Tetragonal Mg5STe4 from first principles

Mg5STe4 was derived from Pb5STe4 (I4/mmm; itself made from Pb5SeTe4 by substitution) by replacing Pb by Mg.

VASP relaxed the cell in PBE, with PBE PAW potentials (Mg, S, Te), a 500 eV cutoff, Gaussian smearing of 0.02 eV. A copy was also relaxed with the machine-learned potential PET-MAD-S 1.6.

Computing times, on virtual CPUs of a shared server
Method | k-points | One run
PBE (VASP) | 6×6×6 | 2.4 min on 1 CPU
PET-MAD-S 1.6 | n/a | under 1 s on 1 CPU
One run is the wall time to compute the 10-atom cell from scratch, at fixed geometry with those k-points, plus any analysis of its bands, orbitals and charges, which differs between methods.

A machine-learned potential finds that this structure, once disturbed, distorts and gains at least 13 meV per atom. Spin-orbit coupling is left out of the properties listed below, though the crystal holds Te. The formation energy's elemental references include the S8 molecule. In PBE, the valence edge lies off the points of symmetry and was only roughly located, which at times puts the hole mass 10% or more off.

Property | Method and value
Band gap (eV) | PBE gives 0.67
Formation energy (eV/atom) | PBE gives −0.887, PET-MAD-S 1.6 gives −1.090
Volume per atom (Å³) | PBE gives 25.09, PET-MAD-S 1.6 gives 24.82
Bulk modulus (GPa) | PET-MAD-S 1.6 gives 45
Harmonic-mean electron mass (m_e) | PBE gives 0.242
Harmonic-mean hole mass (m_e) | PBE gives 0.54

In PBE the gap is indirect; the valence edge is mainly Te p; the conduction edge is mainly Mg s.

At 0 K, PET-MAD-S 1.6 finds it unstable, with imaginary vibration at the zone centre (down to 126i cm⁻¹).

The crystal is tetragonal (I4/mmm). Its primitive cell in POSCAR format:
Mg5STe4
1.0
0 -4.1429 0
-4.1429 0 0
2.0715 -2.0715 -14.6177
S Te Mg
1 4 5
Direct
0.5 0.5 0
0.9031 0.0969 0.1938
0.3039 0.6961 0.3923
0.6961 0.3039 0.6077
0.0969 0.9031 0.8062
0.203 0.797 0.5941
0.4133 0.5867 0.1734
0.797 0.203 0.4059
0.5867 0.4133 0.8266
0 0 0